Crystal record: Nb2Cr3N5 (P-6m2)

Nb2Cr3N5 was built from Nb2Mo3N5 (P-6m2; itself made from MoN by substitution) by replacing Mo by Cr.

Method
Structure relaxed by r2SCAN in the program VASP. Also run on that structure: RPA@r2SCAN (VASP). Relaxed separately: PBEsol (VASP) and the machine-learned potential PET-OMat-S.

Computing times, on virtual CPUs of a shared Intel Xeon server
Method | k-points | One run
r2SCAN (VASP) | 13×13×2 | not given
r2SCAN (GPAW) | 13×13×2 | 2.3 min on 8 CPUs
PBEsol (VASP) | 13×13×2 | not given
SCAN (VASP) | 13×13×2 | not given
RPA@r2SCAN (VASP) | n/a | not given
PET-OMat-S | n/a | under 1 s on 1 CPU
PBEsol+DMFT (w2dynamics) | 20×20×4 | not given
One run is the wall time to compute the 10-atom cell from scratch, at fixed geometry with those k-points, plus any analysis of its bands, orbitals and charges, which differs between methods. The RPA's time for a cell covers about twenty starts of its program, on the primitive cell and several k-meshes, which count as one run. DMFT's k-points and times are for primitive cells, which can have fewer atoms, and one run covers its bands and all the iterations of its loop.

The properties listed below are for a state with no moment on Cr. The RPA's numerical error is about 5 meV per atom in a crystal with a clear gap and 15 in one without, or at times three times that, so it doesn't resolve smaller differences. Its formation energies count from magnetic elements whose own energies can be 0.1 to 0.2 eV per atom off. The density of states is a broadened average over interpolated bands, and can be 20% or more from the value at the Fermi level itself.

Properties
Formation energy (eV/atom): r2SCAN gives −0.681, PBEsol gives −0.844, RPA@r2SCAN gives −0.651, PET-OMat-S gives −0.678
Volume per atom (Å³): r2SCAN gives 9.25, PBEsol gives 9.04, PET-OMat-S gives 9.40
Bulk modulus (GPa): PET-OMat-S gives 276
Density of states at E_F (states/eV per atom): r2SCAN gives 0.71, PBEsol gives 0.67

It has no band gap in r2SCAN, and the states at the Fermi level are mainly Cr d. Dynamical mean-field theory (PBEsol+DMFT in w2dynamics; U = 5.7 eV and J = 0.7 eV on Cr d; U = 3.1 eV and J = 0.48 eV on Nb d; a static U of 6 eV on N p) describes the paramagnet at 600 K. Such results depend on U and J, and some true Mott insulators stay metals. The paramagnet is a Fermi liquid. It has a mass enhancement of 1.6 and unscreened d moments of up to 0.8 μB.

Stability
At 0 K, PET-OMat-S finds no imaginary vibration in a supercell of 40 atoms.

Structure
data_Nb2Cr3N5
_symmetry_space_group_name_H-M 'P-6m2'
_symmetry_Int_Tables_number 187
_cell_length_a 2.82
_cell_length_b 2.82
_cell_length_c 13.429
_cell_angle_alpha 90
_cell_angle_beta 90
_cell_angle_gamma 120
loop_
_atom_site_label
_atom_site_fract_x
_atom_site_fract_y
_atom_site_fract_z
N1 0.6667 0.3333 0.3121
N2 0.6667 0.3333 0.0942
N3 0.6667 0.3333 0.5
Nb1 0 0 0.2029
Cr1 0 0 0.4065
Cr2 0 0 0